Cubic Zn3Mn4O6F6 from first principles

The starting structure is that of Zn3Sb4O6F6 (I-43m), with Sb replaced by Mn.

Method
VASP relaxed the atoms and the lattice in PBE+U, with PBE PAW potentials (O, F, Mn_pv, Zn), a 520 eV cutoff, Gaussian smearing of 0.05 eV, U = 3.9 eV on Mn d and 4×4×4 k-points along the computed cell's own vectors. r2SCAN was run once at that geometry, with no U, from the same starting spins. The spins are collinear and spin–orbit coupling is left out, so no moment has an orbital part. An atom's moment is the part within a sphere round it, so the atoms' moments needn't add up to the cell's. In a test, such moments on V to Ni lay typically 0.2 to 0.4 μB from measured ordered moments. In a test, a search of spin orders like the one below ended with antiparallel spins for three in four known antiferromagnets, and with parallel ones for seven in eight ferromagnets.

Computing times, on virtual CPUs of a shared server
Method | k-points | Work | Runs | Total CPU time
PBE+U (VASP) | 4×4×4 | 1 cell of 19 atoms, relaxed | 5 | 3.5 h
r2SCAN (VASP) | 4×4×4 | 1 cell of 19 atoms, fixed geometry | 1 | 44 min
A total includes any relaxation, mostly from another method's geometry, and further runs for band edges, spin states, other properties or references, whose cells and meshes can differ.

A machine-learned potential finds that the relaxed structure, once disturbed, distorts and gains about 232 meV per atom or more. In a metal, r2SCAN tends to overstate moments. The PBE+U formation energy is against the pure elements, each relaxed by the same method but with no U on Mn. It includes the fitted corrections of Wang et al. (2021) that the Materials Project uses: −0.687 eV for each O, −0.462 eV for each F and −1.668 eV for each Mn. In a test on known compounds, such values lay typically 0.05 eV per atom from measured enthalpies, and over 0.18 in one case of ten. It doesn't show whether the crystal is stable against other compounds.

Structure
The crystal is cubic (I-43m). Its 19-atom cell in fractional coordinates:
a, b, c = 7.106, 7.106, 7.106 Å; α, β, γ = 109.47°, 109.47°, 109.47°
O 0 0.7429 0.7429
O 0.2571 0 0.2571
O 0 0.2571 0.2571
O 0.7429 0 0.7429
O 0.2571 0.2571 0
O 0.7429 0.7429 0
F 0.25 0.75 0.5
F 0.75 0.25 0.5
F 0.5 0.25 0.75
F 0.5 0.75 0.25
F 0.75 0.5 0.25
F 0.25 0.5 0.75
Mn 0.2877 0 0
Mn 0 0 0.2877
Mn 0 0.2877 0
Mn 0.7123 0.7123 0.7123
Zn 0 0.5 0.5
Zn 0.5 0 0.5
Zn 0.5 0.5 0

Spin moments in μB, in the same order of atoms:
PBE+U: −0.20 −0.20 −0.20 −0.20 −0.20 −0.20 −0.03 −0.03 −0.03 −0.03 −0.03 −0.03 4.21 4.21 4.21 4.21 −0.05 −0.05 −0.05
r2SCAN: −0.08 −0.08 −0.08 −0.08 −0.08 −0.08 −0.01 −0.01 −0.01 −0.01 −0.01 −0.01 3.95 3.95 3.95 3.95 −0.02 −0.02 −0.02

Results
Net spin moment of the 19-atom cell: PBE+U gives 16.00 μB, r2SCAN gives 16.00 μB
Formation energy: PBE+U gives −1.881 eV/atom
Volume: PBE+U gives 14.54 Å³ per atom

In PBE+U the state given has parallel spins, and no gap or one of under 0.1 eV. Its spins started with sizes of 5 μB on Mn. The crystal was first relaxed from a start with parallel spins, and two other patterns of signs were then tried at that geometry. The first state is the one given. The nearest other had antiparallel spins that cancel, and lay 64 meV per atom of Mn above it. An order that wasn't tried may lie lower. The relaxation kept the symmetry of the atoms and their starting spins. Any distortions of under 0.02 Å were then averaged out.